Computed properties of TiSn2PtS8 (Cm)

This crystal was built from TiSn2PtSe8 (Cm; itself made from SnSe2 by substitution) by replacing Se by S.

r2SCAN+rVV10: meta-GGA DFT (VASP), gave the structure
HSE06: hybrid DFT (VASP), at the r2SCAN+rVV10 geometry
rev-vdW-DF2: plane-wave DFT (VASP), relaxed for itself

Computing times, on virtual CPUs of a shared Intel Xeon server
Method | k-points | One run
r2SCAN+rVV10 (VASP) | 8×5×8 | 4.7 min on 16 CPUs
rev-vdW-DF2 (VASP) | 8×5×8 | 3 min on 12 CPUs
SCAN+rVV10 (VASP) | 8×5×8 | 5.8 min on 8 CPUs
HSE06 (VASP) | 4×3×4 | 29 min on 16 CPUs
One run is the wall time to compute the 12-atom cell from scratch, at fixed geometry with those k-points, plus any analysis of its bands, orbitals and charges, which differs between methods.

Spin-orbit coupling is left out of the properties listed below, though the crystal holds Pt. The formation energy's elemental references include the S8 molecule.

The crystal is monoclinic (Cm). Its primitive cell in fractional coordinates:
a, b, c = 3.574, 6.233, 12.006 Å; α, β, γ = 105.37°, 98.56°, 90°
Ti 0.2514 0.2504 0.5028
S 0.1868 0.51 0.3736
S 0.5569 0.2051 0.1137
S 0.6898 0.0424 0.3796
S 0.0611 0.7492 0.1223
S 0.9387 0.2483 0.8774
S 0.3121 0.9874 0.6242
S 0.4427 0.7919 0.8854
S 0.8119 0.4675 0.6238
Sn 0.4999 0.4992 0.9998
Sn 0.7489 0.7501 0.4978
Pt 0.9998 0.9985 0.9997

Ti has 6 S at 2.45 to 2.51 Å; Sn has 6 S at 2.53 to 2.60 Å; Pt has 6 S at 2.40 Å.

Property | r2SCAN+rVV10 | HSE06 | rev-vdW-DF2
Band gap (eV) | 0.11 | 0.55 | 0.00
Formation energy (eV/atom) | −0.785 | n/a | −0.715
Volume per atom (Å³) | 21.23 | n/a | 20.88